Relaxed structures: V2TaNbO8

One point defect at a time was put into V2TaNbO8: O vacancy (site 1 of 4); V vacancy (site 2 of 2); Nb-on-V antisite (site 2 of 2). The perfect cell has 24 atoms. Its lattice was held, and the atoms relaxed.

V2TaNbO8 (Cmm2), spin-polarized, relaxed in r2SCAN (VASP):
{"group": "Cmm2", "cell": {"a": 6.613, "b": 6.618, "c": 6.057}, "sites": [["Nb", "2b", 0, 0.5, 0.265], ["O", "4d", 0.1989, 0, 0.2448], ["O", "4d", 0.2017, 0, 0.7541], ["O", "4e", 0, 0.2975, 0.4948], ["O", "4e", 0, 0.301, 0.0043], ["Ta", "2a", 0, 0, 0.9884], ["V", "2a", 0, 0, 0.5034], ["V", "2b", 0, 0.5, 0.7471]]}

V2TaNbO8 (Cmm2), spin-polarized, relaxed in PBEsol (VASP):
{"group": "Cmm2", "cell": {"a": 6.614, "b": 6.615, "c": 5.925}, "sites": [["Nb", "2b", 0, 0.5, 0.2666], ["O", "4d", 0.1977, 0, 0.2486], ["O", "4d", 0.2048, 0, 0.7491], ["O", "4e", 0, 0.2935, 0.4996], ["O", "4e", 0, 0.3024, 0.9992], ["Ta", "2a", 0, 0, 0.9894], ["V", "2a", 0, 0, 0.5086], ["V", "2b", 0, 0.5, 0.7424]]}

A neutral O vacancy (site 1 of 4) in V2TaNbO8 (Cmm2), 24-atom cell, spin-polarized, relaxed in r2SCAN (VASP):
23
Lattice="6.613 0 0 0 -6.6179 0 -3.3065 3.309 -6.0566" pbc="T T T"
Ta 3.307 -3.336 -5.97
Ta 0 0.225 -5.983
O -1.962 -3.263 -4.571
O 1.962 -3.263 -4.571
O -1.315 -0.078 -4.597
O 1.315 -0.078 -4.597
V 3.306 -0.033 -4.574
V 0 -3.235 -4.504
V 3.307 -3.335 -3.051
O 3.307 1.341 -3.104
O 0 -4.652 -3.021
O 3.307 -1.369 -2.98
V 0 -0.022 -3.039
O 0 -1.976 -2.922
Nb 3.307 0.022 -1.742
Nb 0 -3.391 -1.605
O 2.021 -3.427 -1.419
O 4.592 -3.427 -1.419
O 1.357 0.064 -1.44
O 5.256 0.064 -1.44
O 0 -4.639 -0.024
O 0 -1.989 -0.043
O 3.307 -1.217 -0.008

A neutral O vacancy (site 1 of 4) in V2TaNbO8 (Cmm2), 24-atom cell, spin-polarized, relaxed in PBEsol (VASP):
23
Lattice="6.6142 0 0 0 -6.6151 0 -3.3071 3.3075 -5.9248" pbc="T T T"
O 3.307 -1.328 -5.921
Ta 0 0.222 -5.854
O 0 2.101 -5.912
Ta 3.307 -3.325 -5.842
O -1.333 -0.062 -4.471
O 1.333 -0.062 -4.471
O -1.938 -3.273 -4.448
O 1.938 -3.273 -4.448
V 3.307 -0.033 -4.436
V 0 -3.268 -4.348
O 3.307 1.371 -3.058
O 0 -4.686 -2.97
V 3.307 -3.334 -3.011
O 3.307 -1.4 -2.97
V 0 -0.006 -2.986
O 0 -1.94 -2.899
Nb 3.307 0.007 -1.715
Nb 0 -3.358 -1.56
O 2.021 -3.412 -1.42
O 4.593 -3.412 -1.42
O 1.35 0.047 -1.429
O 5.264 0.047 -1.429
O 0 -2.002 -0.009

A neutral V vacancy (site 2 of 2) in V2TaNbO8 (Cmm2), 24-atom cell, spin-polarized, relaxed in r2SCAN (VASP):
23
Lattice="6.613 0 0 0 -6.6179 0 -3.3065 3.309 -6.0566" pbc="T T T"
O 3.291 -1.282 -5.971
O 3.291 1.334 -5.991
Ta 3.291 -3.182 -5.889
O -1.815 -3.334 -4.725
O 1.785 -3.334 -4.725
V -0.015 -3.324 -4.511
O -1.301 0.027 -4.48
O 1.271 0.027 -4.48
V 3.291 0.155 -4.392
O 3.291 -1.26 -3.091
V -0.015 0.152 -3.054
O 3.291 1.207 -3.079
O -0.015 -4.613 -2.985
O -0.015 -1.982 -3.045
Nb 3.291 -0.262 -1.574
Nb -0.015 -3.132 -1.525
O 1.256 -0.022 -1.514
O 5.327 -0.022 -1.514
O 1.884 -3.308 -1.302
O 4.699 -3.308 -1.302
O 3.291 -5.368 -0.037
Ta 3.291 -3.462 -0.034
O 3.291 -1.357 -0.012

A neutral V vacancy (site 2 of 2) in V2TaNbO8 (Cmm2), 24-atom cell, spin-polarized, relaxed in PBEsol (VASP):
23
Lattice="6.6142 0 0 0 -6.6151 0 -3.3071 3.3075 -5.9248" pbc="T T T"
O 3.292 -1.285 -5.888
O -0.015 1.96 -5.875
O 3.292 1.323 -5.823
Ta 3.292 -3.218 -5.74
O -1.827 -3.297 -4.586
O 1.797 -3.297 -4.586
V -0.015 -3.31 -4.374
O -1.332 0.021 -4.373
O 1.302 0.021 -4.373
V 3.292 0.204 -4.312
O 3.292 -1.22 -3.077
O -0.015 -1.954 -2.981
V -0.015 0.005 -2.991
O 3.292 1.233 -2.99
O -0.015 -4.645 -2.942
Nb -0.015 -3.288 -1.544
Nb 3.292 -0.258 -1.518
O 1.268 -0.032 -1.492
O 5.316 -0.032 -1.492
O 1.893 -3.234 -1.301
O 4.691 -3.234 -1.301
O 3.292 -5.352 -0.047
Ta 3.292 -3.434 -0.044

A neutral Nb-on-V antisite (site 2 of 2) in V2TaNbO8 (Cmm2), 24-atom cell, spin-polarized, relaxed in r2SCAN (VASP):
24
Lattice="6.613 0 0 0 -6.6179 0 -3.3065 3.309 -6.0566" pbc="T T T"
Ta 0 0 -5.904
O -1.347 0 -4.565
O 1.347 0 -4.565
V 3.306 0 -4.551
O -2.021 -3.309 -4.535
V 0 -3.309 -4.531
O 2.021 -3.309 -4.535
Nb 3.307 -3.309 -3.063
V 0 0 -3.053
O 0 -4.644 -2.981
O 0 -1.974 -2.981
O 3.306 -1.323 -2.986
O 3.306 1.323 -2.986
Nb 0 -3.309 -1.625
O 2.021 -3.309 -1.498
O 4.592 -3.309 -1.498
O 1.326 0 -1.481
Nb 3.306 0 -1.524
O 5.287 0 -1.481
O 3.307 -5.281 -0.055
O 3.307 -1.337 -0.055
Ta 0 0 -0.056
O 0 -4.642 -0.028
O 0 -1.976 -0.028

A neutral Nb-on-V antisite (site 2 of 2) in V2TaNbO8 (Cmm2), 24-atom cell, spin-polarized, relaxed in PBEsol (VASP):
24
Lattice="6.6142 0 0 0 -6.6151 0 -3.3071 3.3075 -5.9248" pbc="T T T"
O 3.307 -1.321 -5.923
O 3.307 1.321 -5.923
Ta 0 0 -5.788
O -1.953 -3.308 -4.475
O 1.953 -3.308 -4.475
V 0 -3.308 -4.385
O -1.368 0 -4.432
O 1.368 0 -4.432
V 3.307 0 -4.416
O 0 -4.67 -2.953
Nb 3.307 -3.308 -3.021
O 0 -1.945 -2.953
V 0 0 -3.011
O 3.307 -1.344 -2.948
O 3.307 1.344 -2.948
Nb 0 -3.308 -1.573
O 1.324 0 -1.507
Nb 3.307 0 -1.504
O 5.29 0 -1.507
O 1.998 -3.308 -1.445
O 4.616 -3.308 -1.445
O 3.307 -5.296 -0.004
O 3.307 -1.319 -0.004
Ta 0 0 -0.027
